Relaxed structures: InGaS2

One point defect at a time was put into InGaS2: Ga vacancy; Ga-on-In antisite; H interstitial. The perfect cell has 32 atoms. Its lattice was held, and the atoms relaxed.

A neutral Ga vacancy in InGaS2 (P-6m2), 32-atom cell, spin-polarized, relaxed in PBE+D3(BJ) (GPAW):
{"group": "P3m1", "cell": {"a": 7.469, "c": 15.757}, "sites": [["Ga", "1a", 0, 0, 0.1479], ["Ga", "3d", 0.0171, 0.5085, 0.906], ["Ga", "3d", 0.5054, 0.0108, 0.0658], ["In", "1b", "1/3", "2/3", 0.4112], ["In", "1b", "1/3", "2/3", 0.588], ["In", "3d", 0.3317, 0.1658, 0.5888], ["In", "3d", 0.336, 0.168, 0.411], ["S", "1a", 0, 0, 0.3273], ["S", "1a", 0, 0, 0.6694], ["S", "1c", "2/3", "1/3", 0.1401], ["S", "1c", "2/3", "1/3", 0.857], ["S", "3d", 0.0002, 0.5001, 0.33], ["S", "3d", 0.0004, 0.5002, 0.6679], ["S", "3d", 0.1552, 0.3104, 0.8665], ["S", "3d", 0.1756, 0.3512, 0.1429]]}

A neutral Ga-on-In antisite in InGaS2 (P-6m2), 32-atom cell, relaxed in PBE+D3(BJ) (GPAW):
{"group": "P3m1", "cell": {"a": 7.469, "c": 15.757}, "sites": [["Ga", "1a", 0, 0, 0.5925], ["Ga", "1c", "2/3", "1/3", 0.0776], ["Ga", "1c", "2/3", "1/3", 0.9218], ["Ga", "3d", 0.1671, 0.3341, 0.0777], ["Ga", "3d", 0.1671, 0.3341, 0.9215], ["In", "1a", 0, 0, 0.424], ["In", "3d", 0.501, 0.0019, 0.4111], ["In", "3d", 0.5021, 0.0042, 0.587], ["S", "1b", "1/3", "2/3", 0.1441], ["S", "1b", "1/3", "2/3", 0.8548], ["S", "1c", "2/3", "1/3", 0.3297], ["S", "1c", "2/3", "1/3", 0.6701], ["S", "3d", 0.1602, 0.3205, 0.663], ["S", "3d", 0.1626, 0.3252, 0.3356], ["S", "3d", 0.3331, 0.1666, 0.143], ["S", "3d", 0.3332, 0.1666, 0.8562]]}

A neutral H interstitial in InGaS2 (P-6m2), 32-atom cell, spin-polarized, relaxed in PBE+D3(BJ) (GPAW):
{"group": "P-6m2", "cell": {"a": 7.469, "c": 15.757}, "sites": [["Ga", "2g", 0, 0, 0.3898], ["Ga", "6n", 0.5001, 0.0001, 0.4219], ["H", "1b", 0, 0, 0.5], ["In", "2h", "1/3", "2/3", 0.0883], ["In", "6n", 0.3337, 0.1668, 0.0881], ["S", "2g", 0, 0, 0.1693], ["S", "2i", "2/3", "1/3", 0.3564], ["S", "6n", 0.1753, 0.3506, 0.3507], ["S", "6n", 0.5002, 0.0005, 0.1683]]}
